Relaxed structures: GdGa

Biaxial strain was applied to GdGa in the (001) plane. Positive strain is tensile. The atoms and the rest of the lattice relaxed, so that the only stress is the imposed one.

GdGa (Cmcm), spin-polarized, relaxed in PBEsol (VASP):
{"group": "Cmcm", "cell": {"a": 4.258, "b": 10.902, "c": 4.085}, "sites": [["Ga", "4c", 0, 0.0725, 0.25], ["Gd", "4c", 0, 0.3581, 0.25]]}

GdGa (Cmcm), -0.5% biaxial strain in the (001) plane, spin-polarized, relaxed in PBEsol (VASP):
{"group": "Cmcm", "cell": {"a": 4.238, "b": 10.846, "c": 4.1}, "sites": [["Ga", "4c", 0, 0.0725, 0.75], ["Gd", "4c", 0, 0.3579, 0.75]]}

GdGa (Cmcm), +0.5% biaxial strain in the (001) plane, spin-polarized, relaxed in PBEsol (VASP):
{"group": "Cmcm", "cell": {"a": 4.28, "b": 10.955, "c": 4.068}, "sites": [["Ga", "4c", 0, 0.0726, 0.25], ["Gd", "4c", 0, 0.3584, 0.25]]}

GdGa (Cmcm), +1% biaxial strain in the (001) plane, spin-polarized, relaxed in PBEsol (VASP):
{"group": "Cmcm", "cell": {"a": 4.302, "b": 11.01, "c": 4.051}, "sites": [["Ga", "4c", 0, 0.0728, 0.25], ["Gd", "4c", 0, 0.3586, 0.25]]}

GdGa (Cmcm), +1% biaxial strain in the (001) plane, other dimensions held, spin-polarized, relaxed in PBEsol (VASP):
{"group": "Cmcm", "cell": {"a": 4.302, "b": 11.01, "c": 4.083}, "sites": [["Ga", "4c", 0, 0.0726, 0.25], ["Gd", "4c", 0, 0.3588, 0.25]]}
